SnPb2SSe2 (P-3m1)

This crystal was modelled from MgPb2SSe2 (P-3m1; itself made from PbSe by substitution) by replacing Mg by Sn.

The geometry is from r2SCAN (our DFT code, 500 eV cutoff) under symmetry constraints. Single-point runs followed with the hybrid HSE06 (VASP). Values from PBEsol (our DFT code) follow a separate relaxation.

Computing times, on virtual CPUs of a shared AMD EPYC server
Method | k-points | One run
r2SCAN (our DFT code) | 11×11×4 | 64 s on 1 CPU
r2SCAN (VASP) | 11×11×4 | not given
PBEsol (our DFT code) | 11×11×4 | 38 s on 1 CPU
MS1 (VASP) | 11×11×4 | not given
LAK (VASP) | 11×11×4 | not given
PBE0 (our DFT code) | 6×6×2 | 46 s on 2 CPUs
HSE06 (VASP) | 10×10×4 | not given
One run is the wall time to compute the 6-atom cell from scratch, at fixed geometry with those k-points, plus any analysis of its bands, orbitals and charges, which differs between methods. HSE06 (VASP) takes its exact exchange from every second k-point along each axis.

Spin-orbit coupling is left out of the properties listed below, though the crystal holds Pb. The formation energy's elemental references include the S8 molecule.

data_SnPb2SSe2
_symmetry_space_group_name_H-M 'P-3m1'
_symmetry_Int_Tables_number 164
_cell_length_a 4.284
_cell_length_b 4.284
_cell_length_c 10.497
_cell_angle_alpha 90
_cell_angle_beta 90
_cell_angle_gamma 120
loop_
_atom_site_label
_atom_site_fract_x
_atom_site_fract_y
_atom_site_fract_z
Sn1 0 0 0.5
S1 0 0 0
Se1 0.3333 0.6667 0.3361
Pb1 0.6667 0.3333 0.1612

Property | Method and value
Band gap (eV) | r2SCAN gives 0.28, HSE06 gives 0.44, PBEsol gives 0.00
Formation energy (eV/atom) | r2SCAN gives −0.589, PBEsol gives −0.512
Volume per atom (Å³) | r2SCAN gives 27.81, PBEsol gives 26.81
Bulk modulus (GPa) | PBEsol gives 56
Shear modulus (GPa) | PBEsol gives 32
Debye temperature from elasticity (K) | PBEsol gives 227

The r2SCAN gap is so narrow that the bands may be crossed or inverted. PBE0 typically makes a semiconductor's gap 0.5 eV too wide. The hybrid PBE0 in our DFT code disagrees on the band gap, giving 0.96 eV. LAK in the program VASP disagrees on the band gap, giving 0.78 eV.

The polar vibrations of monochalcogenides of Ge, Sn or Pb are sensitive to the pseudopotential, the basis and, with a narrow gap or none, the k-mesh. Under one functional, two programs can differ on them by tens of cm⁻¹, and even on whether the cell is stable, so a difference between methods needn't come from the functional. At 0 K, r2SCAN finds a vibration that is very soft or unstable, though PBEsol finds no imaginary vibration at the zone centre.